Relaxed structures from a DFT study of interstitial Au in La2O3 (P-3m1)

They can include metastable forms and reference structures, such as a clean host or a free molecule. Learned potentials proposed many of the starting structures, and made any amorphous part.

A periodic cell (AuLa24O36, charge +3, net moment 2 μB), relaxed in HSE06:
61
Lattice="7.8705 0 -6.1266 -3.9353 6.8161 -6.1266 3.9353 6.8161 6.1266" pbc="T T T"
O 5.884 5.717 -8.265
O 1.796 5.82 -8.286
O 3.906 9.135 -8.285
La 3.884 4.645 -7.707
La 5.903 7.993 -7.607
La 2.095 8.07 -7.386
O 3.895 6.891 -6.167
O 7.852 0.032 -6.122
O 1.953 3.44 -6.115
O 5.82 3.446 -6.089
O 7.857 6.849 -6.12
O 5.93 10.317 -6.089
O -0.013 6.834 -5.886
La 3.913 2.462 -4.853
La 6.036 12.458 -4.848
La 5.879 5.724 -4.632
La -0.032 9.062 -4.55
La 7.874 9.12 -4.631
La 7.784 2.303 -4.53
La -1.922 5.718 -4.546
La 1.917 5.749 -4.546
La 3.958 9.195 -4.527
O 5.723 1.091 -3.957
O 7.843 4.573 -3.973
O 5.888 7.995 -3.98
O 7.862 11.418 -3.952
O 3.935 11.581 -3.958
O 0.001 4.512 -3.92
O 3.897 4.559 -3.948
O -2.037 8.001 -3.926
O 2.006 8.021 -3.933
Au 3.924 0.033 -3.052
O -0.019 2.274 -2.16
O 5.837 5.674 -2.185
O 9.882 5.689 -2.187
O 3.945 9.133 -2.163
O 7.844 9.181 -2.186
O 2.117 12.603 -2.15
O 3.911 2.114 -2.142
O 1.957 5.698 -2.129
O 0.001 9.122 -2.141
La 3.89 4.501 -1.584
La 7.872 4.628 -1.56
La 5.924 7.943 -1.564
La 9.768 7.972 -1.563
La 0.058 11.391 -1.584
La -0.031 4.573 -1.479
La 1.964 7.971 -1.482
La 1.805 1.234 -1.263
La 3.93 11.232 -1.261
O 7.852 6.85 -0.22
O 1.905 3.376 -0.018
O 5.9 3.443 0.004
O 2.028 10.244 -0.019
O 3.957 6.807 0.053
La 5.755 5.627 1.279
La 1.942 5.697 1.498
La 3.961 9.048 1.594
O 3.94 4.556 2.169
O 6.05 7.876 2.181
O 1.959 7.973 2.155

A periodic cell (AuLa24O36, charge +3), relaxed in DD-RSH-CAM:
61
Lattice="7.8705 0 -6.1266 -3.9353 6.8161 -6.1266 3.9353 6.8161 6.1266" pbc="T T T"
O 1.591 5.975 -8.381
O 5.841 5.693 -8.283
O 3.92 9.112 -8.294
La 3.816 4.738 -7.767
La 5.913 7.967 -7.672
La 2.081 8.155 -7.311
O 3.838 6.784 -6.22
O 7.832 6.864 -6.167
O 6.087 10.382 -6.208
O 5.952 3.426 -6.066
O 1.889 3.471 -6.147
O 2.259 10.363 -6.114
O -0.058 6.579 -5.82
La 3.946 2.505 -5.156
La 5.915 12.439 -4.852
La -1.924 5.655 -4.57
La 5.892 5.706 -4.634
La -0.063 9.034 -4.638
La 7.865 9.148 -4.628
La 7.768 2.352 -4.532
La 1.859 5.674 -4.55
La 3.937 9.117 -4.539
O 3.917 4.465 -3.956
O -2.042 7.968 -4.003
O 1.936 7.983 -4.008
O 5.943 7.99 -3.994
O 4.014 11.289 -3.994
O -0.038 4.415 -3.886
O 7.831 4.613 -3.934
O 7.768 11.43 -3.921
O 5.444 1.247 -3.756
Au 3.924 0.19 -3.004
O 9.901 5.702 -2.291
O 2.321 12.759 -2.3
O 0.038 2.197 -2.212
O 5.871 5.688 -2.229
O -0.029 9.095 -2.206
O 1.944 5.691 -2.117
O 3.901 9.011 -2.149
O 7.868 9.208 -2.056
La 3.934 4.587 -1.574
La 7.901 4.609 -1.578
La 5.899 7.912 -1.599
La 9.837 7.935 -1.644
La 0.016 11.344 -1.607
La -0.056 4.528 -1.479
La 1.886 7.959 -1.532
La 3.897 11.196 -1.375
O 3.889 2.342 -1.152
La 1.817 1.271 -1.146
O 7.93 6.784 -0.15
O 1.898 10.372 -0.149
O 11.683 6.872 -0.02
O 1.549 3.43 0.126
O 4.152 6.832 0.086
La 5.913 5.548 1.309
La 1.94 5.661 1.465
La 4.05 8.999 1.597
O 3.985 4.521 2.102
O 1.981 8.011 2.068
O 6.343 8.038 2.329

A periodic cell (AuLa24O36, charge +2, net moment 1 μB), relaxed in DD-RSH-CAM:
61
Lattice="7.8705 0 -6.1266 -3.9353 6.8161 -6.1266 3.9353 6.8161 6.1266" pbc="T T T"
O 3.966 6.799 -12.196
O 1.99 5.71 -8.336
O 3.942 9.071 -8.306
O 5.841 5.618 -8.185
La 3.919 4.527 -7.705
La 1.92 7.979 -7.706
La 5.757 7.941 -7.473
O 0.031 6.899 -6.355
O 5.9 10.156 -6.217
O 6.043 3.32 -6.1
O 1.993 3.506 -6.062
O 3.949 6.83 -6.141
O 7.863 6.766 -5.927
La -2.151 5.596 -4.752
La 2.139 5.723 -4.808
La 0.076 9.224 -4.825
La 7.914 2.232 -4.559
La 3.958 2.297 -4.631
La 5.977 5.688 -4.574
La 7.885 9.016 -4.593
La 3.975 9.139 -4.576
La 5.879 12.536 -4.637
O 2.051 8.047 -4.102
O 5.912 1.153 -3.971
O 3.954 4.592 -3.973
O 7.812 11.313 -3.991
O 3.922 11.416 -3.986
O 7.907 4.501 -3.928
O -0.02 4.8 -3.943
O -1.801 7.823 -3.927
O 5.906 7.958 -3.944
Au 0.013 6.835 -3.076
O 0.032 2.32 -2.202
O 3.923 2.35 -2.223
O 5.917 5.697 -2.182
O 9.861 5.681 -2.155
O 1.827 5.846 -2.225
O 0.046 8.87 -2.21
O 7.91 9.065 -2.167
O 4.017 9.169 -2.162
O 1.913 12.492 -2.184
La 2.009 1.134 -1.572
La 3.916 4.619 -1.592
La -0.034 11.282 -1.591
La 3.947 11.467 -1.561
La 7.87 4.549 -1.523
La 5.952 7.947 -1.518
La 9.873 7.952 -1.526
La 2.176 8.072 -1.397
La -0.055 4.444 -1.33
O 5.789 3.531 -0.051
O 3.931 6.872 -0.079
O 1.977 3.426 -0.014
O 7.881 6.832 -0.012
O 1.98 10.243 -0.014
La 1.949 5.716 1.55
La 5.894 5.712 1.501
La 3.994 9.203 1.566
O 5.902 7.985 2.131
O 3.926 4.53 2.176
O 2.047 7.99 2.157

A periodic cell (AuLa24O36, charge +1), relaxed in DD-RSH-CAM:
61
Lattice="7.8705 0 -6.1266 -3.9353 6.8161 -6.1266 3.9353 6.8161 6.1266" pbc="T T T"
O 5.945 5.691 -8.337
O 1.942 5.852 -8.34
O 3.97 9.113 -8.277
La 3.866 4.735 -7.744
La 5.938 7.946 -7.653
La 2.056 8.011 -7.585
O 2.012 3.705 -6.252
O 3.97 6.866 -6.215
O 6.094 3.567 -6.087
O 7.796 6.89 -6.1
O 5.974 10.15 -6.146
O 2.166 10.319 -6.04
O -0.012 6.479 -5.935
La 4.185 2.504 -5.361
La 0.064 9.031 -4.658
La 1.955 5.606 -4.607
La 5.922 5.772 -4.576
La 3.961 9.148 -4.569
La 7.847 9.112 -4.59
La 5.867 12.646 -4.601
La 7.793 2.452 -4.471
La -1.877 5.5 -4.529
O -2.021 7.91 -4.239
O 4.022 4.453 -3.99
O 2.008 7.943 -4.004
O 5.779 1.361 -3.949
O 0.03 4.371 -3.879
O 5.918 8.015 -3.854
O 3.939 11.403 -3.906
O 7.821 11.374 -3.932
O 7.805 4.654 -3.834
Au 3.032 1.635 -3.018
O 9.907 5.582 -2.296
O 0.003 9.027 -2.259
O 0.101 2.072 -2.152
O 1.972 5.654 -2.187
O 5.866 5.747 -2.101
O 3.915 9.105 -2.107
O 1.871 12.592 -2.099
O 7.911 9.151 -1.907
La 9.88 7.785 -1.644
La 0.019 4.439 -1.498
La 3.936 4.618 -1.534
La 7.897 4.606 -1.452
La 1.962 7.914 -1.536
La 5.847 7.982 -1.47
La -0.024 11.277 -1.546
La 3.939 11.438 -1.492
O 3.864 2.223 -1.295
La 1.647 0.965 -0.753
O 3.807 6.729 -0.07
O 8.18 6.702 -0.145
O 11.565 6.706 -0.03
O 1.634 3.52 0.121
O 1.942 10.186 0.082
O 6.038 7.964 1.405
La 1.946 5.623 1.46
La 5.901 5.587 1.538
La 3.905 9.022 1.512
O 3.966 4.462 2.095
O 1.946 7.935 2.145

A periodic cell (AuLa24O36, net moment 1 μB), relaxed in DD-RSH-CAM:
61
Lattice="7.8705 0 -6.1266 -3.9353 6.8161 -6.1266 3.9353 6.8161 6.1266" pbc="T T T"
O 1.957 5.636 -8.361
O 3.948 9.021 -8.389
O 5.857 5.67 -8.308
La 3.904 4.542 -7.68
La 2.022 7.91 -7.73
La 5.969 7.974 -7.655
O 2.213 9.931 -6.262
O 5.829 3.402 -6.191
O 7.795 6.95 -6.163
O 1.899 3.461 -6.145
O 0.023 6.746 -6.1
O 3.913 6.709 -6.129
O -3.611 6.902 -6.039
O 5.934 9.805 -5.986
La 0.096 8.988 -4.792
La 3.974 9.033 -4.676
La 5.842 12.492 -4.676
La 3.853 2.219 -4.606
La 7.935 2.239 -4.649
La 1.949 5.609 -4.603
La 5.819 5.614 -4.572
La -1.896 5.746 -4.532
La 7.745 8.97 -4.527
O 7.862 11.342 -4.169
O 5.88 1.105 -4.079
O 3.896 11.395 -4.074
O 7.862 4.632 -4.016
O 1.963 7.879 -3.988
O 0.016 4.524 -3.89
O 3.872 4.491 -3.938
O 5.855 7.804 -3.853
O -1.832 7.953 -3.939
O 3.919 9.175 -2.294
O 0.091 9.292 -2.256
O -0.174 2.195 -2.216
O 7.799 9.09 -2.164
O 1.83 12.388 -2.22
O 3.936 2.197 -2.141
O 5.819 5.58 -2.074
O 1.939 5.678 -1.942
La 1.993 8.069 -1.641
La 3.934 11.368 -1.584
La 1.862 1.128 -1.536
La -0.084 4.418 -1.547
La 3.883 4.424 -1.491
La 7.755 4.451 -1.475
La 5.797 7.94 -1.475
La 9.726 7.946 -1.476
O 9.785 5.666 -1.052
La 0.165 11.393 -0.952
O 1.659 3.198 -0.209
O 3.781 7.227 -0.072
O 2.04 10.187 -0.006
O 7.503 6.984 0.102
La 1.851 5.852 0.937
O 3.933 4.556 1.008
La 5.869 5.742 1.5
La 3.82 9.067 1.517
O 1.861 7.731 2.242
O 5.798 7.974 2.217
Au 2.348 3.975 3.012

A periodic cell (AuLa24O36, charge -1), relaxed in DD-RSH-CAM:
61
Lattice="7.8705 0 -6.1266 -3.9353 6.8161 -6.1266 3.9353 6.8161 6.1266" pbc="T T T"
Au 0.75 7.151 -9.195
O 5.943 5.794 -8.377
O 3.795 9.058 -8.37
La 5.922 8.023 -7.691
La 4.07 4.639 -7.64
O 2.149 5.692 -7.056
La 2.207 8.098 -6.99
O 5.888 3.893 -6.181
O 4.385 7.134 -6.059
O 6.043 10.167 -6.126
O 2.476 10.386 -5.974
O -0.275 6.589 -5.919
O 6.001 1.204 -5.295
La 6.053 12.396 -5.091
La 3.866 2.327 -5.006
La 7.857 2.419 -4.65
La -0.095 9.061 -4.686
La 1.835 5.58 -4.614
La -1.975 5.668 -4.626
La 5.851 5.752 -4.602
La 7.921 9.099 -4.564
La 4.11 9.148 -4.487
O 1.996 7.926 -4.301
O 3.836 4.391 -3.955
O -2.058 8.052 -4.033
O -0.021 4.415 -3.904
O 7.821 4.648 -3.906
O 7.731 11.406 -3.859
O 6.047 7.997 -3.788
O 4.3 11.357 -3.836
O 0.064 9.035 -2.279
O 2.095 12.355 -2.257
O 5.763 5.63 -2.204
O 1.918 5.735 -2.189
O 9.89 5.637 -2.062
O 3.895 9.075 -2.146
O 0.064 2.21 -2.032
O 7.936 9.126 -1.901
La 7.787 4.58 -1.57
La 0.143 11.295 -1.635
La 2.061 0.978 -1.475
La -0.031 4.564 -1.487
La 3.836 4.628 -1.478
La 5.87 7.885 -1.472
La 9.901 7.921 -1.52
La 1.953 7.962 -1.492
La 4.053 11.36 -1.431
O 3.971 2.399 -1.01
O 0.318 13.268 -0.154
O 7.603 6.602 -0.122
O 3.87 6.804 -0.055
O 0.043 6.939 0.018
O 1.88 10.168 0.001
O 1.666 3.677 0.15
O 5.753 9.895 0.098
La 6.101 5.604 1.533
La 1.96 5.674 1.535
La 3.997 8.999 1.593
O 3.984 4.532 2.051
O 1.969 7.949 2.192
O 5.97 7.962 2.234

A periodic cell (AuLa24O36, charge +3, net moment 2 μB), relaxed in DD-RSH-CAM:
61
Lattice="7.8705 0 -6.1266 -3.9353 6.8161 -6.1266 3.9353 6.8161 6.1266" pbc="T T T"
O 5.883 5.711 -8.263
O 1.778 5.827 -8.281
O 3.904 9.134 -8.289
La 3.882 4.639 -7.716
La 5.898 7.987 -7.618
La 2.097 8.065 -7.389
O 3.892 6.889 -6.162
O 7.854 0.033 -6.12
O 1.952 3.438 -6.117
O 5.82 3.447 -6.086
O 7.855 6.849 -6.12
O 5.928 10.316 -6.087
O -0.01 6.835 -5.864
La 3.915 2.46 -4.851
La 6.03 12.455 -4.846
La 5.885 5.724 -4.617
La 7.869 9.117 -4.617
La 7.789 2.302 -4.521
La -1.919 5.717 -4.538
La 1.918 5.75 -4.532
La -0.035 9.06 -4.537
La 3.953 9.189 -4.52
O 5.706 1.078 -3.961
O 7.849 4.572 -3.976
O 5.883 7.994 -3.982
O 3.932 11.599 -3.963
O 0.002 4.512 -3.916
O 3.902 4.557 -3.944
O -2.038 7.998 -3.92
O 2.002 8.021 -3.926
O 7.858 11.419 -3.947
Au 3.924 0.033 -3.054
O -0.016 2.275 -2.165
O 5.839 5.672 -2.189
O 9.882 5.693 -2.192
O 3.943 9.133 -2.167
O 7.843 9.181 -2.19
O 3.915 2.093 -2.139
O 1.963 5.699 -2.127
O -0.006 9.125 -2.136
O 2.136 12.618 -2.148
La 3.894 4.503 -1.591
La 7.875 4.632 -1.572
La 5.927 7.94 -1.578
La 9.764 7.975 -1.573
La 0.056 11.395 -1.592
La -0.023 4.576 -1.491
La 1.957 7.971 -1.494
La 1.811 1.239 -1.265
La 3.926 11.233 -1.262
O 7.852 6.852 -0.243
O 1.91 3.377 -0.02
O 5.897 3.441 0.006
O 3.96 6.807 0.047
O 2.025 10.245 -0.021
La 5.754 5.63 1.28
La 1.945 5.704 1.506
La 3.96 9.053 1.602
O 3.941 4.56 2.175
O 6.067 7.869 2.175
O 1.96 7.979 2.152

A periodic cell (AuLa24O36, charge +2, net moment 1 μB), relaxed in HSE06:
61
Lattice="7.8705 0 -6.1266 -3.9353 6.8161 -6.1266 3.9353 6.8161 6.1266" pbc="T T T"
O 5.876 5.696 -8.258
O 1.748 5.789 -8.31
O 3.906 9.131 -8.275
La 3.865 4.656 -7.688
La 5.893 7.983 -7.618
La 2.02 8.121 -7.44
O 3.868 6.882 -6.185
O 6.041 10.293 -6.155
O 7.859 0.018 -6.112
O 1.958 3.429 -6.111
O 5.856 3.434 -6.051
O 7.862 6.833 -6.114
O -0.05 6.877 -5.91
La 5.962 12.398 -4.804
La 3.938 2.509 -4.735
La -1.94 5.712 -4.562
La 1.88 5.742 -4.567
La 5.927 5.718 -4.613
La -0.047 9.06 -4.555
La 3.949 9.065 -4.558
La 7.888 9.119 -4.606
La 7.796 2.294 -4.534
O 3.956 11.276 -4.067
O 3.905 4.652 -3.965
O 5.946 7.972 -3.959
O 5.706 1.101 -3.907
O -0.022 4.489 -3.945
O 7.862 4.566 -3.943
O -2.04 7.979 -3.91
O 1.956 7.988 -3.924
O 7.847 11.413 -3.93
Au 3.926 0.021 -3.051
O 0.004 2.256 -2.171
O 5.895 5.686 -2.176
O 9.893 5.689 -2.193
O -0.011 9.106 -2.157
O 7.878 9.182 -2.155
O 2.147 12.572 -2.195
O 1.911 5.699 -2.14
O 3.948 9.016 -2.136
O 3.897 2.389 -2.024
La 0.059 11.379 -1.565
La -0.031 4.553 -1.496
La 3.904 4.601 -1.544
La 7.898 4.613 -1.544
La 5.974 7.934 -1.528
La 1.923 7.953 -1.486
La 9.794 7.954 -1.544
La 3.914 11.16 -1.367
La 1.887 1.27 -1.294
O 7.906 6.793 -0.188
O 1.994 10.239 -0.054
O 5.897 3.427 0.016
O 1.812 3.379 0.052
O 3.988 6.784 0.084
La 5.837 5.551 1.34
La 1.963 5.681 1.517
La 3.985 9.015 1.585
O 3.952 4.54 2.175
O 6.103 7.885 2.21
O 1.977 7.971 2.155

A periodic cell (AuLa24O36, charge +2, net moment 1 μB), relaxed in DD-RSH-CAM:
61
Lattice="7.8705 0 -6.1266 -3.9353 6.8161 -6.1266 3.9353 6.8161 6.1266" pbc="T T T"
O 5.875 5.701 -8.257
O 1.742 5.793 -8.309
O 3.901 9.132 -8.281
La 3.868 4.654 -7.69
La 5.89 7.989 -7.619
La 2.016 8.127 -7.446
O 3.856 6.891 -6.192
O 6.052 10.31 -6.155
O 7.862 0.018 -6.114
O 1.959 3.426 -6.113
O 7.861 6.835 -6.115
O 5.853 3.426 -6.041
O -0.055 6.885 -5.9
La 5.967 12.403 -4.796
La 3.932 2.513 -4.729
La -1.943 5.716 -4.556
La 1.879 5.739 -4.566
La 5.93 5.722 -4.614
La -0.046 9.055 -4.551
La 7.89 9.122 -4.605
La 7.8 2.296 -4.536
La 3.942 9.062 -4.546
O 3.963 11.274 -4.071
O 3.906 4.654 -3.966
O 5.946 7.977 -3.961
O 5.688 1.1 -3.899
O -0.025 4.492 -3.941
O 7.861 4.567 -3.942
O -2.039 7.979 -3.901
O 1.953 7.982 -3.916
O 7.847 11.415 -3.922
Au 3.927 0.021 -3.05
O 0.006 2.255 -2.177
O 5.899 5.687 -2.185
O 9.892 5.691 -2.202
O -0.009 9.103 -2.158
O 7.878 9.177 -2.158
O 2.165 12.573 -2.202
O 1.907 5.694 -2.14
O 3.947 9.014 -2.134
O 3.891 2.395 -2.022
La 3.91 4.608 -1.554
La 0.054 11.375 -1.564
La -0.037 4.549 -1.495
La 7.899 4.615 -1.55
La 1.922 7.949 -1.487
La 5.973 7.93 -1.535
La 9.797 7.953 -1.545
La 3.922 11.158 -1.374
La 1.886 1.269 -1.303
O 7.908 6.783 -0.199
O 1.999 10.246 -0.06
O 5.897 3.427 0.015
O 1.8 3.364 0.055
O 3.998 6.777 0.091
La 5.838 5.543 1.347
La 1.963 5.682 1.517
La 3.987 9.016 1.59
O 3.952 4.538 2.18
O 6.113 7.88 2.208
O 1.978 7.971 2.155

A periodic cell (AuLa24O36, charge +2, atomic moments summing to 1 μB), relaxed in r2SCAN:
61
Lattice="7.8705 0 -6.1266 -3.9353 6.8161 -6.1266 3.9353 6.8161 6.1266" pbc="T T T"
O 5.915 5.698 -8.31
O 1.859 5.821 -8.345
O 4.009 9.167 -8.289
La 3.915 4.616 -7.708
La 5.947 7.954 -7.63
La 2.167 8.07 -7.514
O 5.813 3.523 -6.174
O 3.935 6.871 -6.202
O 1.979 3.424 -6.14
O 5.925 10.308 -6.07
O -0.002 6.777 -5.95
La 4.005 2.406 -4.836
La 6.069 12.537 -4.819
La 7.908 2.332 -4.592
La -1.903 5.687 -4.593
La 1.953 5.716 -4.6
La 5.889 5.716 -4.644
La 0.017 9.024 -4.607
La 7.898 9.111 -4.645
La 3.998 9.198 -4.575
O 5.986 1.23 -4.099
O 3.923 4.532 -3.961
O 7.853 4.607 -3.984
O -1.966 7.959 -3.954
O 2.049 7.99 -3.976
O 5.909 7.984 -3.992
O 7.887 11.405 -3.981
O 0.034 4.504 -3.939
O 3.925 11.585 -3.944
Au 3.949 0.017 -3.076
O 3.973 2.083 -2.208
O 0.007 2.261 -2.172
O 1.988 5.683 -2.161
O 5.843 5.678 -2.181
O 9.86 5.707 -2.197
O 0.042 9.059 -2.168
O 3.971 9.134 -2.194
O 7.863 9.162 -2.211
O 1.907 12.435 -2.061
La 3.899 4.468 -1.58
La 5.942 7.949 -1.554
La 9.799 7.977 -1.557
La -0.014 11.335 -1.56
La -0.002 4.554 -1.507
La 7.875 4.644 -1.546
La 2.006 7.951 -1.512
La 1.826 1.129 -1.334
La 3.891 11.261 -1.319
O 7.894 6.887 -0.204
O 1.969 3.357 -0.082
O 0.014 0.015 -0.014
O 5.913 3.426 -0.013
O 0.012 6.834 -0.011
O 3.961 6.798 0.049
O 2.086 10.144 0.023
La 5.727 5.596 1.366
La 1.946 5.713 1.479
La 3.978 9.049 1.554
O 3.882 4.499 2.136
O 6.038 7.846 2.193
O 1.979 7.967 2.16

A periodic cell (AuLa24O36, atomic moments summing to 0.8 μB), relaxed in r2SCAN:
61
Lattice="7.8705 0 -6.1266 -3.9353 6.8161 -6.1266 3.9353 6.8161 6.1266" pbc="T T T"
O 5.926 5.68 -8.356
O 2.037 5.781 -8.308
O 3.994 9.044 -8.256
La 3.92 4.621 -7.706
La 5.947 7.902 -7.625
La 2.088 7.978 -7.452
O 2.031 3.7 -6.214
O 5.984 3.443 -6.125
O 4.002 6.785 -6.14
O 7.797 6.775 -6.109
O 5.974 10.17 -6.123
O 2.303 10.274 -5.996
O 0.034 6.473 -5.925
La 3.99 2.411 -5.163
La -1.909 5.552 -4.593
La 1.934 5.587 -4.599
La 5.892 5.673 -4.556
La 0.071 8.993 -4.639
La 7.86 9.063 -4.599
La 5.911 12.557 -4.601
La 7.789 2.34 -4.493
La 3.996 9.098 -4.546
O -1.98 7.922 -4.152
O 2.03 7.911 -3.979
O 7.856 11.317 -3.951
O 5.781 1.314 -3.866
O -0.018 4.373 -3.915
O 3.957 4.357 -3.902
O 5.94 7.917 -3.897
O 3.995 11.323 -3.874
O 7.795 4.57 -3.836
Au 3.632 0.593 -3.016
O 0.146 2.082 -2.252
O 9.933 5.578 -2.266
O 1.902 5.608 -2.212
O 0.009 9.011 -2.182
O 5.861 5.655 -2.057
O 3.951 9.059 -2.053
O 1.883 12.544 -2.113
O 7.886 9.069 -1.988
La 9.887 7.806 -1.593
La -0.033 4.44 -1.511
La 3.873 4.542 -1.484
La 1.972 7.864 -1.504
La 0.011 11.265 -1.532
La 3.991 11.397 -1.473
La 7.932 4.543 -1.442
La 5.881 7.894 -1.447
O 3.914 2.269 -1.033
La 1.769 1.124 -0.948
O 3.643 6.607 -0.097
O 8.221 6.649 -0.139
O 11.651 6.806 0.038
O 1.939 10.167 0.049
O 1.572 3.484 0.079
O 5.895 7.902 1.078
La 5.916 5.541 1.46
La 1.927 5.595 1.468
La 3.894 9.002 1.455
O 3.968 4.433 2.084
O 1.933 7.902 2.154

A periodic cell (AuLa24O36, atomic moments summing to 0.8 μB), relaxed in r2SCAN:
61
Lattice="7.8705 0 -6.1266 -3.9353 6.8161 -6.1266 3.9353 6.8161 6.1266" pbc="T T T"
Au 0.666 6.784 -9.145
O 3.698 9.057 -8.377
O 5.873 5.773 -8.338
La 3.965 4.599 -7.611
La 5.829 8.032 -7.639
O 1.976 5.7 -7.159
La 2.056 8.13 -7.073
O 5.868 3.766 -6.223
O 7.872 6.901 -6.108
O 5.894 10.135 -6.124
O 4.198 7.12 -6.049
O -0.314 6.956 -5.926
La 5.996 12.379 -5.164
O 5.864 1.168 -5.05
La 3.807 2.33 -4.667
La 7.817 2.35 -4.67
La 5.848 5.757 -4.659
La 1.85 5.666 -4.639
La -2.031 5.755 -4.599
La -0.139 9.101 -4.593
La 7.87 9.101 -4.557
La 4.036 9.124 -4.494
O 1.949 7.978 -4.152
O -0.065 4.51 -3.978
O 3.822 4.57 -4.042
O 7.844 4.598 -3.973
O -2.106 8.053 -3.915
O 4.15 11.376 -3.867
O 7.698 11.435 -3.902
O 5.963 8.003 -3.836
O 5.766 5.649 -2.266
O 1.895 5.714 -2.181
O -0.012 9.069 -2.228
O 2.02 12.385 -2.182
O -0.034 2.273 -2.054
O 4.018 2.323 -2.113
O 3.868 9.06 -2.13
O 7.869 9.138 -2.058
O 9.814 5.677 -1.986
La 7.719 4.575 -1.592
La 0.075 11.336 -1.58
La 1.971 1.069 -1.473
La -0.078 4.584 -1.503
La 3.845 4.584 -1.531
La 1.902 7.941 -1.497
La 5.87 7.9 -1.443
La 9.798 8.001 -1.447
La 3.899 11.244 -1.327
O 7.549 6.596 -0.141
O 0.222 13.431 -0.087
O 1.932 3.46 0.049
O 5.972 3.546 0.038
O 3.851 6.783 0.004
O 1.909 10.183 -0.012
O 5.778 9.908 0.131
La 5.952 5.643 1.526
La 1.951 5.701 1.528
La 3.914 9.03 1.581
O 3.906 4.578 2.176
O 1.919 7.937 2.23
O 5.841 7.918 2.251
